Relaxed structures: CrPt4Au3

In CrPt4Au3, every Pt atom was replaced by Ni or Pd. Each began in the structure of CrPt4Au3, and the atoms and the lattice relaxed within its symmetry.

CrPt4Au3 (I4/mmm), spin-polarized, relaxed in TM (VASP):
{"group": "I4/mmm", "cell": {"a": 3.97, "c": 15.785}, "sites": [["Au", "2b", 0, 0, 0.5], ["Au", "4e", 0, 0, 0.251], ["Cr", "2a", 0, 0, 0], ["Pt", "8g", 0, 0.5, 0.1196]]}

CrPt4Au3 (I4/mmm), spin-polarized, relaxed in r2SCAN (VASP):
{"group": "I4/mmm", "cell": {"a": 3.996, "c": 15.978}, "sites": [["Au", "2b", 0, 0, 0.5], ["Au", "4e", 0, 0, 0.2512], ["Cr", "2a", 0, 0, 0], ["Pt", "8g", 0, 0.5, 0.12]]}

CrNi4Au3 (I4/mmm), spin-polarized, relaxed in r2SCAN (VASP) (doubtful):
{"group": "I4/mmm", "cell": {"a": 3.877, "c": 14.523}, "sites": [["Au", "2b", 0, 0, 0.5], ["Au", "4e", 0, 0, 0.2507], ["Cr", "2a", 0, 0, 0], ["Ni", "8g", 0, 0.5, 0.1214]]}

CrPd4Au3 (I4/mmm), spin-polarized, relaxed in TM (VASP):
{"group": "I4/mmm", "cell": {"a": 4.003, "c": 15.407}, "sites": [["Au", "2b", 0, 0, 0.5], ["Au", "4e", 0, 0, 0.2506], ["Cr", "2a", 0, 0, 0], ["Pd", "8g", 0, 0.5, 0.1205]]}

CrPd4Au3 (I4/mmm), spin-polarized, relaxed in r2SCAN (VASP):
{"group": "I4/mmm", "cell": {"a": 4.036, "c": 15.574}, "sites": [["Au", "2b", 0, 0, 0.5], ["Au", "4e", 0, 0, 0.2509], ["Cr", "2a", 0, 0, 0], ["Pd", "8g", 0, 0.5, 0.121]]}

CrNi4Au3 (I4/mmm), held on the lattice of CrPt4Au3, spin-polarized, relaxed in PBEsol (VASP):
{"group": "I4/mmm", "cell": {"a": 3.958, "c": 15.775}, "sites": [["Au", "2b", 0, 0, 0.5], ["Au", "4e", 0, 0, 0.2515], ["Cr", "2a", 0, 0, 0], ["Ni", "8g", 0, 0.5, 0.1191]]}

CrNi4Au3 (I4/mmm), held on the lattice of CrPt4Au3, spin-polarized, relaxed in r2SCAN (VASP) (doubtful):
{"group": "I4/mmm", "cell": {"a": 3.996, "c": 15.977}, "sites": [["Au", "2b", 0, 0, 0.5], ["Au", "4e", 0, 0, 0.2512], ["Cr", "2a", 0, 0, 0], ["Ni", "8g", 0, 0.5, 0.1222]]}
